Relaxed structures: HfVO4

A uniaxial stress strained HfVO4 along [100]. Positive strain is tensile. Indices refer to the conventional cell of the ordered crystal (I41md). On the tetragonal axes of the simpler crystal in which V and Hf aren't told apart, [100] is of the type <110>. The atoms and the rest of the lattice relaxed, so that the only stress is the imposed one.

HfVO4 (I41md), spin-polarized, relaxed in r2SCAN (VASP):
{"group": "I4_1md", "cell": {"a": 6.623, "c": 6.081}, "sites": [["Hf", "4a", 0, 0, 0.2533], ["O", "8b", 0, 0.193, 0.5148], ["O", "8b", 0, 0.1979, 0.9816], ["V", "4a", 0, 0, 0.7539]]}

HfVO4 (I41md), +0.5% uniaxial strain along [100], spin-polarized, relaxed in r2SCAN (VASP):
{"group": "Imm2", "cell": {"a": 6.625, "b": 6.657, "c": 6.071}, "sites": [["Hf", "2a", 0, 0, 0.5033], ["Hf", "2b", 0, 0.5, 0.7532], ["O", "4c", 0.1929, 0.5, 0.015], ["O", "4c", 0.198, 0.5, 0.4816], ["O", "4d", 0, 0.1933, 0.7647], ["O", "4d", 0, 0.1976, 0.2317], ["V", "2a", 0, 0, 0.0036], ["V", "2b", 0, 0.5, 0.2538]]}

HfVO4 (I41md), +0.5% uniaxial strain along [100], spin-polarized, relaxed in PBEsol (VASP):
{"group": "Imm2", "cell": {"a": 6.599, "b": 6.631, "c": 6.051}, "sites": [["Hf", "2a", 0, 0, 0.5035], ["Hf", "2b", 0, 0.5, 0.753], ["O", "4c", 0.1928, 0.5, 0.0152], ["O", "4c", 0.2001, 0.5, 0.4807], ["O", "4d", 0, 0.1933, 0.765], ["O", "4d", 0, 0.1997, 0.2311], ["V", "2a", 0, 0, 0.005], ["V", "2b", 0, 0.5, 0.2547]]}

HfVO4 (I41md), +1% uniaxial strain along [100], spin-polarized, relaxed in r2SCAN (VASP):
{"group": "Imm2", "cell": {"a": 6.626, "b": 6.69, "c": 6.063}, "sites": [["Hf", "2a", 0, 0, 0.5035], ["Hf", "2b", 0, 0.5, 0.7531], ["O", "4c", 0.1928, 0.5, 0.0151], ["O", "4c", 0.198, 0.5, 0.4815], ["O", "4d", 0, 0.1935, 0.7646], ["O", "4d", 0, 0.1972, 0.2317], ["V", "2a", 0, 0, 0.0038], ["V", "2b", 0, 0.5, 0.2537]]}

HfVO4 (I41md), +1% uniaxial strain along [100], spin-polarized, relaxed in PBEsol (VASP):
{"group": "Imm2", "cell": {"a": 6.6, "b": 6.664, "c": 6.041}, "sites": [["Hf", "2a", 0, 0, 0.5039], ["Hf", "2b", 0, 0.5, 0.7528], ["O", "4c", 0.1927, 0.5, 0.0153], ["O", "4c", 0.2002, 0.5, 0.4804], ["O", "4d", 0, 0.1937, 0.7648], ["O", "4d", 0, 0.1994, 0.2313], ["V", "2a", 0, 0, 0.0052], ["V", "2b", 0, 0.5, 0.2545]]}

HfVO4 (I41md), +1.5% uniaxial strain along [100], spin-polarized, relaxed in r2SCAN (VASP):
{"group": "Imm2", "cell": {"a": 6.628, "b": 6.723, "c": 6.054}, "sites": [["Hf", "2a", 0, 0, 0.5039], ["Hf", "2b", 0, 0.5, 0.753], ["O", "4c", 0.1928, 0.5, 0.0151], ["O", "4c", 0.1981, 0.5, 0.4814], ["O", "4d", 0, 0.1938, 0.7645], ["O", "4d", 0, 0.1968, 0.2317], ["V", "2a", 0, 0, 0.004], ["V", "2b", 0, 0.5, 0.2536]]}

HfVO4 (I41md), +1.5% uniaxial strain along [100], spin-polarized, relaxed in PBEsol (VASP):
{"group": "Imm2", "cell": {"a": 6.601, "b": 6.697, "c": 6.032}, "sites": [["Hf", "2a", 0, 0, 0.5043], ["Hf", "2b", 0, 0.5, 0.7526], ["O", "4c", 0.1926, 0.5, 0.0153], ["O", "4c", 0.2002, 0.5, 0.4802], ["O", "4d", 0, 0.194, 0.7647], ["O", "4d", 0, 0.199, 0.2314], ["V", "2a", 0, 0, 0.0054], ["V", "2b", 0, 0.5, 0.2544]]}

HfVO4 (I41md), +1.5% uniaxial strain along [100], other dimensions held, spin-polarized, relaxed in r2SCAN (VASP):
{"group": "Imm2", "cell": {"a": 6.624, "b": 6.723, "c": 6.081}, "sites": [["Hf", "2a", 0, 0, 0.5043], ["Hf", "2b", 0, 0.5, 0.7532], ["O", "4c", 0.1925, 0.5, 0.0149], ["O", "4c", 0.1979, 0.5, 0.4813], ["O", "4d", 0, 0.1936, 0.7644], ["O", "4d", 0, 0.1965, 0.2317], ["V", "2a", 0, 0, 0.0043], ["V", "2b", 0, 0.5, 0.2537]]}

HfVO4 (I41md), +1.5% uniaxial strain along [100], other dimensions held, spin-polarized, relaxed in PBEsol (VASP):
{"group": "Imm2", "cell": {"a": 6.598, "b": 6.697, "c": 6.061}, "sites": [["Hf", "2a", 0, 0, 0.5047], ["Hf", "2b", 0, 0.5, 0.7529], ["O", "4c", 0.1923, 0.5, 0.0152], ["O", "4c", 0.1999, 0.5, 0.4801], ["O", "4d", 0, 0.1938, 0.7645], ["O", "4d", 0, 0.1986, 0.2314], ["V", "2a", 0, 0, 0.0056], ["V", "2b", 0, 0.5, 0.2544]]}
